Relaxed structures: GaAlNP

Films of GaAlNP with (11-20) faces were cut to different thicknesses. Each has the bulk's composition, and bare surfaces. Indices refer to the conventional cell of the ordered crystal (R3m). The in-plane lattice was held at the bulk's, and all atoms relaxed.

The (11-20) surface of GaAlNP (R3m), 3.5 Å film, relaxed in PBE (VASP):
8
Lattice="6.1952 -0.0001 0 -2.0333 5.8014 0 0 0 14.7746" pbc="T T F"
P -0.857 4.968 6.059
N 3.342 2.045 6.975
Ga 2.984 0.199 7.096
Al 4.912 2.94 7.157
Al 5.928 0.04 7.618
Ga 1.967 3.1 7.679
N 2.326 4.946 7.799
P 0.16 2.068 8.715

The (11-20) surface of GaAlNP (R3m), 5.3 Å film, relaxed in PBE (VASP):
12
Lattice="6.1952 -0.0001 0 -2.0333 5.8014 0 0 0 16.5491" pbc="T T F"
P -1.071 5.146 6.103
N 3.299 2.06 6.715
Al 4.896 2.913 6.665
Ga 3.038 0.186 6.862
P 0.173 2.115 8.275
Ga 2.352 2.925 8.275
N 2.209 5.019 8.275
Al 4.051 5.591 8.275
Ga 3.038 0.186 9.687
N 3.299 2.06 9.834
Al 4.896 2.913 9.884
P -1.071 5.146 10.446

The (11-20) surface of GaAlNP (R3m), 7.1 Å film, relaxed in PBE (VASP):
16
Lattice="6.1952 -0.0001 0 -2.0333 5.8014 0 0 0 18.3237" pbc="T T F"
P -1.041 5.137 5.988
Al 4.868 2.965 6.763
N 3.302 2.051 6.907
Ga 2.975 0.162 7.001
Al 4.004 5.649 8.032
N 2.208 5.041 8.221
Ga 2.308 2.963 8.294
P 0.105 2.139 8.355
Ga 3.324 0.063 10.03
P -0.912 5.04 9.969
N 3.225 2.14 10.103
Al 5.02 2.748 10.291
Ga 1.959 3.063 11.323
N 2.285 4.951 11.416
Al 5.885 0.064 11.561
P -0.024 2.236 12.336
